Relaxed structures: VO2

Shear strain was applied to VO2 between [110] and [001]. The strain is the decrease of the right angle between them, in hundredths of a radian. Only the atoms relaxed in the strained cells.

VO2 (P42/mnm), +1.12% shear strain between [110] and [001], spin-polarized, relaxed in r2SCAN:
{"group": "C2/m", "cell": {"a": 6.421, "b": 6.421, "c": 2.83, "beta": 90.64}, "sites": [["O", "4h", 0, 0.3003, 0.5], ["O", "4i", 0.1997, 0, 0.0019], ["V", "2b", 0, 0.5, 0], ["V", "2c", 0, 0, 0.5]]}

VO2 (P42/mnm), +1.12% shear strain between [110] and [001], spin-polarized, relaxed in PBEsol:
{"group": "C2/m", "cell": {"a": 6.415, "b": 6.415, "c": 2.802, "beta": 90.64}, "sites": [["O", "4h", 0, 0.299, 0.5], ["O", "4i", 0.201, 0, 0.0026], ["V", "2b", 0, 0.5, 0], ["V", "2c", 0, 0, 0.5]]}

VO2 (P42/mnm), +2.25% shear strain between [110] and [001], spin-polarized, relaxed in r2SCAN:
{"group": "C2/m", "cell": {"a": 6.421, "b": 6.421, "c": 2.83, "beta": 91.29}, "sites": [["O", "4h", 0, 0.3003, 0.5], ["O", "4i", 0.1997, 0, 0.0039], ["V", "2b", 0, 0.5, 0], ["V", "2c", 0, 0, 0.5]]}

VO2 (P42/mnm), +2.25% shear strain between [110] and [001], spin-polarized, relaxed in PBEsol:
{"group": "C2/m", "cell": {"a": 6.416, "b": 6.415, "c": 2.803, "beta": 91.29}, "sites": [["O", "4h", 0, 0.299, 0.5], ["O", "4i", 0.201, 0, 0.0052], ["V", "2b", 0, 0.5, 0], ["V", "2c", 0, 0, 0.5]]}

VO2 (P42/mnm), +3.38% shear strain between [110] and [001], spin-polarized, relaxed in r2SCAN:
{"group": "C2/m", "cell": {"a": 6.422, "b": 6.421, "c": 2.83, "beta": 91.94}, "sites": [["O", "4h", 0, 0.3004, 0.5], ["O", "4i", 0.1996, 0, 0.0058], ["V", "2b", 0, 0.5, 0], ["V", "2c", 0, 0, 0.5]]}

VO2 (P42/mnm), +3.38% shear strain between [110] and [001], spin-polarized, relaxed in PBEsol:
{"group": "C2/m", "cell": {"a": 6.416, "b": 6.415, "c": 2.803, "beta": 91.94}, "sites": [["O", "4h", 0, 0.299, 0.5], ["O", "4i", 0.201, 0, 0.0079], ["V", "2b", 0, 0.5, 0], ["V", "2c", 0, 0, 0.5]]}
